Monoclinic Tl5In3C6 from first principles

Tl5In3C6 was built from Al4C3 (R-3m) by replacing 62.5% of the Al by Ga in an ordered pattern, then replacing Al by In, then replacing Ga by Tl.

The geometry is from r2SCAN (VASP, 520 eV cutoff) under symmetry constraints. Single-point runs followed with the hybrid HSE06 (VASP). Values from PBEsol (VASP) follow a separate relaxation.

Computing times, on virtual CPUs of a shared Intel Xeon server
Method | k-points | One run
r2SCAN (VASP) | 10×6×4 | not given
r2SCAN (GPAW) | 10×6×4 | 12 min on 8 CPUs
PBEsol (VASP) | 10×6×4 | not given
OFR2 (VASP) | 10×6×4 | not given
HSE06 (VASP) | 10×6×4 | not given
One run is the wall time to compute the 14-atom cell from scratch, at fixed geometry with those k-points, plus any analysis of its bands, orbitals and charges, which differs between methods. HSE06 (VASP) takes its exact exchange from every second k-point along each axis.

The formation energy's elemental references include diamond-cubic C. HSE06 tends to make a metal's bands too wide and its moments too large, so a GGA is often nearer to measurement. The density of states is a broadened average over interpolated bands, and can be 20% or more from the value at the Fermi level itself.

data_Tl5In3C6
_symmetry_space_group_name_H-M 'Pm'
_symmetry_Int_Tables_number 6
_cell_length_a 6.597
_cell_length_b 3.804
_cell_length_c 10.556
_cell_angle_alpha 90
_cell_angle_beta 102.04
_cell_angle_gamma 90
loop_
_atom_site_label
_atom_site_fract_x
_atom_site_fract_y
_atom_site_fract_z
C1 0.9931 0 0.0077
C2 0.5128 0.5 0.0129
C3 0.7752 0 0.329
C4 0.2885 0.5 0.3625
C5 0.2194 0 0.6573
C6 0.7162 0.5 0.6509
In1 0.8762 0 0.6266
In2 0.3717 0.5 0.6179
Tl1 0.1179 0 0.3727
Tl2 0.6289 0.5 0.3723
In3 0.7042 0 0.1101
Tl3 0.2075 0.5 0.1221
Tl4 0.2929 0 0.881
Tl5 0.7954 0.5 0.8771

Method | Formation energy (eV/atom) | Volume per atom (Å³) | Density of states within 0.4 eV of E_F (states/eV per atom)
r2SCAN | 1.271 | 18.50 | 0.15
HSE06 | n/a | n/a | 0.10
PBEsol | 1.344 | 18.08 | 0.17

It has no band gap in r2SCAN. It has none in HSE06 either.

At 0 K, the machine-learned potential PET-MAD-S 1.6 finds no imaginary vibration in a supercell of 56 atoms. In r2SCAN it is unstable against its elements.